Relaxed structures: ZrTi3N4

The Ti and Zr atoms of ZrTi3N4 were arranged in different patterns on the sites that they share. All patterns used one cell of 16 atoms with 8 of these sites, and the atoms and the lattice relaxed.

ZrTi3N4 (P4/mmm), relaxed in PBE (SIESTA):
{"group": "P4/mmm", "cell": {"a": 3.092, "c": 8.705}, "sites": [["N", "1a", 0, 0, 0], ["N", "1b", 0, 0, 0.5], ["N", "2h", 0.5, 0.5, 0.2584], ["Ti", "1d", 0.5, 0.5, 0.5], ["Ti", "2g", 0, 0, 0.2621], ["Zr", "1c", 0.5, 0.5, 0]]}

ZrTi3N4 (I4/mmm), relaxed in PBEsol (VASP):
{"group": "I4/mmm", "cell": {"a": 4.318, "c": 17.222}, "sites": [["N", "2a", 0, 0, 0], ["N", "2b", 0, 0, 0.5], ["N", "4e", 0, 0, 0.2541], ["N", "8g", 0, 0.5, 0.125], ["Ti", "4c", 0, 0.5, 0], ["Ti", "4d", 0, 0.5, 0.25], ["Ti", "4e", 0, 0, 0.3757], ["Zr", "4e", 0, 0, 0.126]]}

ZrTi3N4 (I4/mmm), relaxed in PBE (SIESTA):
{"group": "I4/mmm", "cell": {"a": 4.368, "c": 17.425}, "sites": [["N", "2a", 0, 0, 0], ["N", "2b", 0, 0, 0.5], ["N", "4e", 0, 0, 0.2539], ["N", "8g", 0, 0.5, 0.125], ["Ti", "4c", 0, 0.5, 0], ["Ti", "4d", 0, 0.5, 0.25], ["Ti", "4e", 0, 0, 0.3756], ["Zr", "4e", 0, 0, 0.1259]]}

ZrTi3N4 (Imma), relaxed in PBEsol (VASP):
{"group": "Imma", "cell": {"a": 4.319, "b": 4.321, "c": 17.207}, "sites": [["N", "4e", 0, 0.25, 0.0666], ["N", "4e", 0, 0.25, 0.312], ["N", "4e", 0, 0.25, 0.5629], ["N", "4e", 0, 0.25, 0.8084], ["Ti", "4e", 0, 0.25, 0.1907], ["Ti", "4e", 0, 0.25, 0.4342], ["Ti", "4e", 0, 0.25, 0.6897], ["Zr", "4e", 0, 0.25, 0.9351]]}

ZrTi3N4 (Imma), relaxed in PBE (SIESTA):
{"group": "Imma", "cell": {"a": 4.368, "b": 4.371, "c": 17.41}, "sites": [["N", "4e", 0, 0.25, 0.0664], ["N", "4e", 0, 0.25, 0.312], ["N", "4e", 0, 0.25, 0.563], ["N", "4e", 0, 0.25, 0.8086], ["Ti", "4e", 0, 0.25, 0.1908], ["Ti", "4e", 0, 0.25, 0.434], ["Ti", "4e", 0, 0.25, 0.6899], ["Zr", "4e", 0, 0.25, 0.935]]}
